Relaxed structures: Y2IrNi

Films of Y2IrNi with (100) faces were cut to different thicknesses. Each has the bulk's composition, and bare surfaces. Indices refer to the conventional cell of the ordered crystal (P21/m). The in-plane lattice was held at the bulk's, and all atoms relaxed.

Y2IrNi (P21/m), relaxed in PBEsol:
{"group": "P2_1/m", "cell": {"a": 5.545, "b": 4.06, "c": 7.642, "beta": 110.19}, "sites": [["Ir", "2e", 0.3555, 0.25, 0.7157], ["Ni", "2e", 0.3518, 0.25, 0.2108], ["Y", "2e", 0.2127, 0.75, 0.4311], ["Y", "2e", 0.2149, 0.75, 0.9259]]}

The (100) surface of Y2IrNi (P21/m), 5.2 Å film, relaxed in PBEsol:
8
Lattice="4.0596 0 0 0 7.6423 0 0 0 15.9908" pbc="T T F"
Y 3.045 2.919 6.54
Y 3.045 6.631 6.54
Ni 1.015 0.954 7.225
Ir 1.015 4.775 7.361
Ir 3.045 0.954 8.629
Ni 3.045 4.775 8.766
Y 1.015 2.809 9.451
Y 1.015 6.741 9.451

The (100) surface of Y2IrNi (P21/m), 5.2 Å film, relaxed in r2SCAN:
8
Lattice="4.0686 0 0 0 7.7742 0 0 0 15.9908" pbc="T T F"
Y 3.051 2.985 6.515
Y 3.051 6.73 6.515
Ni 1.017 0.97 7.225
Ir 1.017 4.857 7.386
Ir 3.051 0.97 8.605
Ni 3.051 4.857 8.765
Y 1.017 2.842 9.476
Y 1.017 6.872 9.476

The (100) surface of Y2IrNi (P21/m), 10.4 Å film, relaxed in PBEsol:
16
Lattice="4.0596 0 0 0 7.6423 0 0 0 21.195" pbc="T T F"
Y 3.045 2.92 6.541
Y 3.045 6.631 6.534
Ni 1.015 0.955 7.264
Ir 1.015 4.775 7.31
Ir 3.045 0.951 8.705
Ni 3.045 4.784 8.793
Y 1.015 2.847 9.498
Y 1.015 6.706 9.466
Y 3.045 0.969 11.697
Y 3.045 4.752 11.729
Ni 1.015 6.674 12.402
Ir 1.015 2.865 12.489
Ni 3.045 2.861 13.931
Ir 3.045 6.683 13.885
Y 1.015 0.895 14.654
Y 1.015 4.827 14.661

The (100) surface of Y2IrNi (P21/m), 10.4 Å film, relaxed in r2SCAN:
16
Lattice="4.0686 0 0 0 7.7742 0 0 0 21.195" pbc="T T F"
Y 3.051 2.979 6.484
Y 3.051 6.737 6.478
Ni 1.017 0.973 7.237
Ir 1.017 4.856 7.289
Ir 3.051 0.969 8.667
Ni 3.051 4.864 8.762
Y 1.017 6.828 9.448
Y 1.017 2.889 9.483
Y 3.051 0.992 11.712
Y 3.051 4.827 11.747
Ni 1.017 6.792 12.433
Ir 1.017 2.913 12.528
Ir 3.051 6.799 13.906
Ni 3.051 2.909 13.958
Y 1.017 0.903 14.711
Y 1.017 4.919 14.717

The (100) surface of Y2IrNi (P21/m), 15.6 Å film, relaxed in PBEsol:
24
Lattice="4.0596 0 0 0 7.6423 0 0 0 26.3991" pbc="T T F"
Y 3.045 2.922 6.543
Y 3.045 6.631 6.532
Ni 1.015 0.952 7.258
Ir 1.015 4.778 7.309
Ir 3.045 0.945 8.703
Ni 3.045 4.792 8.79
Y 1.015 2.842 9.493
Y 1.015 6.71 9.472
Y 3.045 0.973 11.701
Y 3.045 4.753 11.721
Ir 1.015 2.869 12.449
Ni 1.015 6.674 12.431
Ni 3.045 2.871 13.968
Ir 3.045 6.675 13.95
Y 1.015 0.93 14.698
Y 1.015 4.792 14.678
Y 3.045 2.835 16.928
Y 3.045 6.702 16.907
Ni 1.015 4.752 17.609
Ir 1.015 0.958 17.696
Ni 3.045 0.95 19.141
Ir 3.045 4.767 19.09
Y 1.015 2.913 19.867
Y 1.015 6.623 19.856

The (100) surface of Y2IrNi (P21/m), 15.6 Å film, relaxed in r2SCAN:
24
Lattice="4.0686 0 0 0 7.7742 0 0 0 26.3991" pbc="T T F"
Y 3.051 6.738 6.442
Y 3.051 2.982 6.452
Ni 1.017 0.97 7.197
Ir 1.017 4.86 7.256
Ir 3.051 0.964 8.627
Ni 3.051 4.873 8.724
Y 1.017 2.885 9.448
Y 1.017 6.833 9.422
Y 3.051 0.992 11.683
Y 3.051 4.831 11.706
Ir 1.017 2.916 12.45
Ni 1.017 6.791 12.433
Ir 3.051 6.793 13.95
Ni 3.051 2.918 13.967
Y 1.017 0.943 14.717
Y 1.017 4.878 14.694
Y 3.051 2.877 16.977
Y 3.051 6.824 16.952
Ni 1.017 4.836 17.675
Ir 1.017 0.972 17.772
Ir 3.051 4.849 19.143
Ni 3.051 0.965 19.202
Y 1.017 6.728 19.947
Y 1.017 2.972 19.957
